Mg2CdGe3O6 (Cm)

Mg2CdGe3O6 was modelled from Mg2CdZn3O6 (Cm; itself made from ZnO by substitution) by replacing Zn by Ge.

r2SCAN: meta-GGA DFT (VASP), gave the structure
PBE0@PBE: hybrid DFT (GPAW), at the r2SCAN geometry
PBEsol: plane-wave DFT (VASP), relaxed for itself

Computing times, on virtual CPUs of a shared server
Method | k-points | One run
r2SCAN (VASP) | 9×9×4 | not given
r2SCAN (GPAW) | 9×9×4 | 28 min on 8 CPUs
PBEsol (VASP) | 9×9×4 | not given
rSCAN (VASP) | 9×9×4 | not given
PBE0@PBE (GPAW) | 4×4×2 | 10 min on 4 CPUs
One run is the wall time to compute the 12-atom cell from scratch, at fixed geometry with those k-points, plus any analysis of its bands, orbitals and charges, which differs between methods.

An atom moved by 1.6 Å as the cell relaxed, so its bonds may not be those that it was built with. The cell's proportions changed by 51% as it relaxed. A machine-learned potential finds that this structure, once disturbed, distorts and gains at least 52 meV per atom.

The crystal is monoclinic, Cm (No. 8), with a = 13.540 Å, b = 3.073 Å, c = 8.346 Å, β = 99.9°. Its sites are O 2a (0.8684, 0, 0.992), 2a (0.2048, 0, 0.882), 2a (0.5259, 0, 0.873), 2a (0.8946, 0, 0.677), 2a (0.2541, 0, 0.523), 2a (0.5444, 0, 0.276); Mg 2a (0.3291, 0, 0.774), 2a (0.4593, 0, 0.078); Ge 2a (0.7331, 0, 0.036), 2a (0.0401, 0, 0.746), 2a (0.8261, 0, 0.454); Cd 2a (0.0809, 0, 0.449).

At 0 K, the machine-learned potential MACE-MPA-0 finds almost no stiffness against one strain.

Method | Band gap (eV) | Formation energy (eV/atom) | Volume per atom (Å³) | Harmonic-mean electron mass (m_e)
r2SCAN | 1.71 | −1.716 | 14.25 | 0.518
PBE0@PBE | 3.00 | n/a | n/a | n/a
PBEsol | 1.32 | −1.627 | 14.00 | 0.497

In r2SCAN the gap is nearly direct; the valence edge is mainly O p and Ge s. The machine-learned potential MACE-MPA-0 disagrees on the volume per atom, giving 15.92 Å³. Local-orbital revPBE in the program SIESTA disagrees on the volume per atom, giving 15.66 Å³.